Relaxed structures: CoI2

Hydrostatic pressure was applied to CoI2. The atoms and the lattice relaxed at each pressure.

CoI2 (P-3m1), spin-polarized, relaxed in LDA (SIESTA):
{"group": "P-3m1", "cell": {"a": 3.784, "c": 5.772}, "sites": [["Co", "1a", 0, 0, 0], ["I", "2d", "1/3", "2/3", 0.2409]]}

CoI2 (P-3m1), at 0.5 GPa, spin-polarized, relaxed in rev-vdW-DF2 (VASP):
{"group": "P-3m1", "cell": {"a": 3.84, "c": 6.15}, "sites": [["Co", "1a", 0, 0, 0], ["I", "2d", "1/3", "2/3", 0.235]]}

CoI2 (P-3m1), at 0.5 GPa, spin-polarized, relaxed in LDA (SIESTA):
{"group": "P-3m1", "cell": {"a": 3.778, "c": 5.733}, "sites": [["Co", "1a", 0, 0, 0], ["I", "2d", "1/3", "2/3", 0.2423]]}

CoI2 (P-3m1), at 1 GPa, spin-polarized, relaxed in rev-vdW-DF2 (VASP):
{"group": "P-3m1", "cell": {"a": 3.832, "c": 6.075}, "sites": [["Co", "1a", 0, 0, 0], ["I", "2d", "1/3", "2/3", 0.2375]]}

CoI2 (P-3m1), at 1 GPa, spin-polarized, relaxed in LDA (SIESTA):
{"group": "P-3m1", "cell": {"a": 3.771, "c": 5.7}, "sites": [["Co", "1a", 0, 0, 0], ["I", "2d", "1/3", "2/3", 0.2434]]}

CoI2 (P-3m1), at 2 GPa, spin-polarized, relaxed in rev-vdW-DF2 (VASP):
{"group": "P-3m1", "cell": {"a": 3.818, "c": 5.956}, "sites": [["Co", "1a", 0, 0, 0], ["I", "2d", "1/3", "2/3", 0.2413]]}

CoI2 (P-3m1), at 2 GPa, spin-polarized, relaxed in LDA (CP2K):
{"group": "P-3m1", "cell": {"a": 3.788, "c": 5.82}, "sites": [["Co", "1a", 0, 0, 0], ["I", "2d", "1/3", "2/3", 0.2423]]}
